Tetragonal La2AlRuSe6 from first principles

This crystal was modelled from La2TiRuO6 (P4/mmm; itself made from LaTiO3 by substitution) by replacing Ti by Al, then replacing O by Se.

LDA: plane-wave DFT (VASP), gave the structure
MACE-MPA-0: machine-learned potential, relaxed for itself

Computing times, on virtual CPUs of a shared server
Method | k-points | Work | Runs | Total CPU time
LDA (VASP) | 7×7×4 or 8×8×4 | 3 cells of 10 atoms, relaxed | 26 | 2.8 h
MACE-MPA-0 | n/a | 3 cells of 10 atoms, relaxed, some with phonons | 56 | 0.5 min
This crystal was computed as one of a series. A total includes any relaxation, mostly from another method's geometry, and further runs for band edges, spin states, other properties or references, whose cells and meshes can differ.

A machine-learned potential finds that this structure, once disturbed, distorts and gains at least 307 meV per atom. The density of states is a broadened average over interpolated bands, and can be 20% or more from the value at the Fermi level itself. The spins were started parallel, and another order may lie lower.

Tetragonal, P4/mmm (No. 123), with a = 4.794 Å, c = 9.779 Å
Se 2f (0, 1/2, 0), 2h (1/2, 1/2, 0.251), 2e (0, 1/2, 1/2)
Al 1c (1/2, 1/2, 0)
Ru 1d (1/2, 1/2, 1/2)
La 2g (0, 0, 0.262)

Property | Method and value
Formation energy (eV/atom) | LDA gives −0.921, MACE-MPA-0 gives −0.900
Spin moment per atom (μB) | LDA gives 0.13
Volume per atom (Å³) | LDA gives 22.47, MACE-MPA-0 gives 23.75
Density of states at E_F (states/eV per atom) | LDA gives 0.62

It has no band gap in LDA, and the states at the Fermi level are mainly Ru d and Se p.

At 0 K, MACE-MPA-0 finds it unstable, with imaginary vibration at the zone centre (down to 123i cm⁻¹).